Eu2BO3Br (P21/c)

The starting structure is that of Ca2BO3Cl (P21/c), with Ca replaced by Eu, and Cl replaced by Br.

VASP relaxed the atoms and the lattice in PBE+U, with PBE PAW potentials (B, O, Br, Eu), a 520 eV cutoff, Gaussian smearing of 0.05 eV, U = 6 eV on Eu f and 6×3×2 k-points along the computed cell's own vectors. The spins are collinear and spin–orbit coupling is left out, so no moment has an orbital part. An atom's moment is the part within a sphere round it, so the atoms' moments needn't add up to the cell's. In a test, a search of spin orders like the one below ended with antiparallel spins for three in four known antiferromagnets, and with parallel ones for seven in eight ferromagnets.

Computing times, on virtual CPUs of a shared server
Method | k-points | Work | Runs | Total CPU time
PBE+U (VASP) | 6×3×2 | 1 cell of 28 atoms, relaxed | 5 | 26 h
A total includes any relaxation, mostly from another method's geometry, and further runs for band edges, spin states, other properties or references, whose cells and meshes can differ.

The PBE+U formation energy is against the pure elements, each relaxed by the same method. It includes the fitted corrections of Wang et al. (2021) that the Materials Project uses: −0.687 eV for each O and −0.534 eV for each Br. In a test on known compounds, such values lay typically 0.05 eV per atom from measured enthalpies, and over 0.18 in one case of ten. It doesn't show whether the crystal is stable against other compounds.

The crystal is monoclinic (P21/c). Its 28-atom cell in extended XYZ format, in Å:
28
Lattice="4.3215 0 0.0373 0 9.2188 0 -2.3167 0 13.0025" pbc="T T T"
B -0.274 1.202 8.551
B 0.884 3.407 2.049
B 2.279 8.016 4.489
B 1.121 5.812 10.99
O -0.723 9.16 8.94
O 1.569 4.55 10.601
O -0.652 2.399 9.156
O 0.678 1.256 7.517
O 0.436 4.669 2.439
O 0.507 2.211 2.655
O 2.727 0.059 4.099
O 1.498 7.008 10.385
O 1.327 7.963 5.523
O 0.169 5.866 12.024
O 1.836 3.353 1.016
O 2.657 6.82 3.884
Br 2.527 3.44 5.334
Br -0.522 5.779 7.706
Br 0.636 8.049 1.205
Br 1.369 1.169 11.835
Eu 0.493 1.083 5.003
Eu 1.512 8.136 8.037
Eu 0.41 5.777 4.67
Eu -0.666 3.526 11.505
Eu 2.753 1.167 1.868
Eu -0.748 8.051 11.172
Eu 1.595 3.442 8.369
Eu 2.671 5.692 1.535

Spin moments in μB, in the same order of atoms:
PBE+U: 0.00 0.00 0.00 0.00 −0.03 −0.03 −0.03 −0.03 −0.03 −0.03 −0.03 −0.03 −0.03 −0.03 −0.03 −0.03 −0.02 −0.02 −0.02 −0.02 6.73 6.73 6.73 6.73 6.73 6.73 6.73 6.73

Net spin moment of the 28-atom cell: PBE+U gives 56.00 μB
Formation energy: PBE+U gives −3.072 eV/atom
Volume: PBE+U gives 18.53 Å³ per atom

In PBE+U the state given has parallel spins, and a gap at the computed k-points. Its spins started with sizes of 7 μB on Eu. The crystal was first relaxed from a start with parallel spins, and two other patterns of signs were then tried at that geometry. The first state is the one given. The nearest other had antiparallel spins that cancel, and lay 1 meV per atom of Eu above it. So small a difference leaves the true order open. The relaxation kept the symmetry of the atoms and their starting spins. Any distortions of under 0.02 Å were then averaged out.